Crystal record: Pt4S2SeTe5 (P3m1)

Pt4S2SeTe5 was built from Mo4S2SeTe5 (P3m1; itself made from MoTe2 by substitution) by replacing Mo by Pt.

The geometry is from rev-vdW-DF2 (VASP, 450 eV cutoff) under symmetry constraints.

Computing times, on virtual CPUs of a shared server
Method | k-points | One run
rev-vdW-DF2 (VASP) | 11×11×1 | not given
r2SCAN (GPAW) | 11×11×1 | 2.4 min on 8 CPUs
HSEsol (VASP) | 6×6×1 | not given
One run is the wall time to compute the 12-atom cell from scratch, at fixed geometry with those k-points, plus any analysis of its bands, orbitals and charges, which differs between methods.

The cell's proportions changed by 30% as it relaxed. A machine-learned potential finds that this structure, once disturbed, distorts and gains at least 132 meV per atom. The density of states is a broadened average over interpolated bands, and can be 20% or more from the value at the Fermi level itself. The formation energy's elemental references include the S8 molecule.

The crystal is trigonal (P3m1). Its primitive cell in extended XYZ format, in Å:
12
Lattice="1.8731 0 3.2442 1.8731 0 -3.2442 0 22.8783 0" pbc="T T T"
S 0 1.318 0
S 1.873 10.166 1.081
Se 0 15.731 0
Pt 1.873 2.719 1.081
Pt 0 8.76 0
Pt 1.873 14.256 1.081
Pt 0 20.065 0
Te 1.873 7.204 1.081
Te 0 4.271 0
Te 1.873 18.417 1.081
Te 0 12.648 0
Te 1.873 21.714 1.081

Method | Formation energy (eV/atom) | Volume per atom (Å³) | Density of states within 0.4 eV of E_F (states/eV per atom)
rev-vdW-DF2 | −0.050 | 23.17 | 0.51

It has no band gap in rev-vdW-DF2, and the states at the Fermi level are mainly Pt d and Te p.